Relaxed structures: LiAgF2

Films of LiAgF2 with (100) faces were cut to different thicknesses. Each has the bulk's composition, and bare surfaces. Indices refer to the conventional cell of the ordered crystal (Pmn21). The in-plane lattice was held at the bulk's, and all atoms relaxed.

LiAgF2 (Pmn21), relaxed in PBE (VASP):
{"group": "Pmn2_1", "cell": {"a": 3.133, "b": 6.8, "c": 5.081}, "sites": [["Ag", "2a", 0, 0.8896, 0.6208], ["F", "2a", 0, 0.554, 0.6958], ["F", "2a", 0, 0.8402, 0.1346], ["Li", "2a", 0, 0.5696, 0.07]]}

The (100) surface of LiAgF2 (Pmn21), 4.7 Å film, relaxed in PBE (VASP):
12
Lattice="6.8008 0 0 0 5.0805 0 0 0 16.133" pbc="T T F"
F 1.031 3.237 6.394
F 3.049 1.062 6.54
Ag 0.853 0.542 6.62
Li 2.791 2.848 6.649
Li 3.905 0.392 8.067
F 5.763 0.692 8.067
Ag 6.126 3.158 8.067
F 3.761 3.566 8.067
Ag 0.853 0.542 9.513
Li 2.791 2.848 9.484
F 3.049 1.062 9.593
F 1.031 3.237 9.739

The (100) surface of LiAgF2 (Pmn21), 6.3 Å film, relaxed in PBE (VASP):
16
Lattice="6.8008 0 0 0 5.0805 0 0 0 17.6996" pbc="T T F"
F 0.954 3.375 6.293
F 2.761 1.01 6.66
Li 2.623 2.826 6.651
Ag 0.675 0.619 7.121
Ag 6.005 3.14 7.65
F 3.741 3.484 7.968
Li 3.736 0.3 8.05
F 5.525 0.703 8.092
Li 3.065 2.841 9.649
F 1.276 3.243 9.608
F 3.059 0.943 9.732
Ag 0.796 0.599 10.05
Ag 6.126 3.159 10.578
Li 4.178 0.286 11.048
F 4.04 3.55 11.039
F 5.847 0.835 11.406

The (100) surface of LiAgF2 (Pmn21), 7.8 Å film, relaxed in PBE (VASP):
20
Lattice="6.8008 0 0 0 5.0805 0 0 0 19.2661" pbc="T T F"
F 0.982 3.229 6.436
F 2.99 1.044 6.543
Ag 0.822 0.543 6.69
Li 2.733 2.831 6.697
Li 3.887 0.367 8.01
F 5.721 0.71 7.972
F 3.803 3.543 8.033
Ag 6.112 3.172 8.106
Ag 0.772 0.628 9.633
F 3.094 0.997 9.633
Li 3.035 2.896 9.633
F 1.203 3.242 9.633
Ag 6.112 3.172 11.16
F 3.803 3.543 11.233
Li 3.887 0.367 11.256
F 5.721 0.71 11.294
Ag 0.822 0.543 12.576
Li 2.733 2.831 12.569
F 2.99 1.044 12.723
F 0.982 3.229 12.83

The (100) surface of LiAgF2 (Pmn21), 9.4 Å film, relaxed in PBE (VASP):
24
Lattice="6.8008 0 0 0 5.0805 0 0 0 20.8326" pbc="T T F"
F 0.939 3.252 6.433
F 2.909 1.034 6.534
Li 2.679 2.829 6.687
Ag 0.757 0.574 6.769
F 5.631 0.679 7.938
Li 3.807 0.35 7.993
Ag 6.04 3.144 8.019
F 3.723 3.529 8.047
F 3.008 0.994 9.617
Ag 0.717 0.647 9.71
Li 2.951 2.897 9.661
F 1.117 3.257 9.669
Ag 6.084 3.188 11.123
Li 3.849 0.357 11.172
F 5.684 0.717 11.163
F 3.793 3.534 11.215
Ag 0.761 0.603 12.814
F 3.077 0.988 12.786
Li 2.994 2.891 12.839
F 1.17 3.219 12.894
Li 4.121 0.288 14.146
Ag 6.044 3.114 14.064
F 3.891 3.574 14.299
F 5.861 0.711 14.4
